Computed properties of BaSrMg2SiGe (Imm2)

BaSrMg2SiGe was built from BaSrMg2Si2 (P4mm) by replacing 50% of the Si by Ge in an ordered pattern.

We optimised the atoms and lattice with plane-wave r2SCAN in our DFT code, keeping the symmetry. We then ran optB86b-vdW (VASP) on the result. For comparison we relaxed it with PBEsol (our DFT code) and the machine-learned potential PET-OMat-S.

Computing times, on virtual CPUs of a shared AMD EPYC server
Method | k-points | One run
r2SCAN (our DFT code) | 5×5×5 | 2 min on 1 CPU
PBEsol (our DFT code) | 5×5×5 | 74 s on 1 CPU
optB86b-vdW (VASP) | 5×5×5 | not given
SCAN (VASP) | 5×5×5 | not given
HSE06 (our DFT code) | 5×5×5 | 72 s on 8 CPUs
PET-OMat-S | n/a | under 1 s on 1 CPU
One run is the wall time to compute the 12-atom cell from scratch, at fixed geometry with those k-points, plus any analysis of its bands, orbitals and charges, which differs between methods.

The density of states is a broadened average over interpolated bands, and can be 20% or more from the value at the Fermi level itself.

Formation energy (eV/atom): r2SCAN gives −0.552, PBEsol gives −0.499, PET-OMat-S gives −0.453
Volume per atom (Å³): r2SCAN gives 27.38, PBEsol gives 26.54, PET-OMat-S gives 27.76
Bulk modulus (GPa): PBEsol gives 40, PET-OMat-S gives 35
Density of states within 0.4 eV of E_F (states/eV per atom): r2SCAN gives 0.09, PBEsol gives 0.16, optB86b-vdW gives 0.16
Shear modulus (GPa): PBEsol gives 28, PET-OMat-S gives 26
Debye temperature from elasticity (K): PBEsol gives 296, PET-OMat-S gives 289

It has no band gap in r2SCAN. It has none in HSE06 either. r2SCAN-L in the program VASP has no result, as it failed a test of convergence.

At 0 K, r2SCAN finds no imaginary vibration at the zone centre.

data_BaSrMg2SiGe
_symmetry_space_group_name_H-M 'Imm2'
_symmetry_Int_Tables_number 44
_cell_length_a 6.514
_cell_length_b 6.514
_cell_length_c 15.483
_cell_angle_alpha 90
_cell_angle_beta 90
_cell_angle_gamma 90
loop_
_atom_site_label
_atom_site_fract_x
_atom_site_fract_y
_atom_site_fract_z
Mg1 0.2499 0.2511 0.3281
Ge1 0 0 0.2212
Si1 0 0 0.7231
Si2 0 0.5 0.4312
Ge2 0.5 0 0.4329
Sr1 0 0.5 0.1627
Sr2 0.5 0 0.1626
Ba1 0 0 0.9998
Ba2 0 0 0.5002